Relaxed structures: CsGdO2

Biaxial strain was applied to CsGdO2 in the (0001) plane. Positive strain is tensile. The atoms and the rest of the lattice relaxed, so that the only stress is the imposed one.

CsGdO2 (P63/mmc), spin-polarized, relaxed in TM (VASP):
{"group": "P6_3/mmc", "cell": {"a": 3.577, "c": 13.631}, "sites": [["Cs", "2c", "1/3", "2/3", 0.25], ["Gd", "2a", 0, 0, 0], ["O", "4f", "1/3", "2/3", 0.5841]]}

CsGdO2 (P63/mmc), +1.5% biaxial strain in the (0001) plane, spin-polarized, relaxed in PBEsol (VASP):
{"group": "P6_3/mmc", "cell": {"a": 3.613, "c": 13.418}, "sites": [["Cs", "2c", "1/3", "2/3", 0.25], ["Gd", "2a", 0, 0, 0], ["O", "4f", "1/3", "2/3", 0.5831]]}

CsGdO2 (P63/mmc), +3% biaxial strain in the (0001) plane, spin-polarized, relaxed in PBEsol (VASP):
{"group": "P6_3/mmc", "cell": {"a": 3.666, "c": 13.313}, "sites": [["Cs", "2c", "1/3", "2/3", 0.25], ["Gd", "2a", 0, 0, 0], ["O", "4f", "1/3", "2/3", 0.5823]]}

CsGdO2 (P63/mmc), +4.5% biaxial strain in the (0001) plane, spin-polarized, relaxed in PBEsol (VASP):
{"group": "P6_3/mmc", "cell": {"a": 3.72, "c": 13.209}, "sites": [["Cs", "2c", "1/3", "2/3", 0.25], ["Gd", "2a", 0, 0, 0], ["O", "4f", "1/3", "2/3", 0.5815]]}

CsGdO2 (P63/mmc), +4.5% biaxial strain in the (0001) plane, spin-polarized, relaxed in TM (VASP):
{"group": "P6_3/mmc", "cell": {"a": 3.738, "c": 13.306}, "sites": [["Cs", "2c", "1/3", "2/3", 0.25], ["Gd", "2a", 0, 0, 0], ["O", "4f", "1/3", "2/3", 0.5817]]}
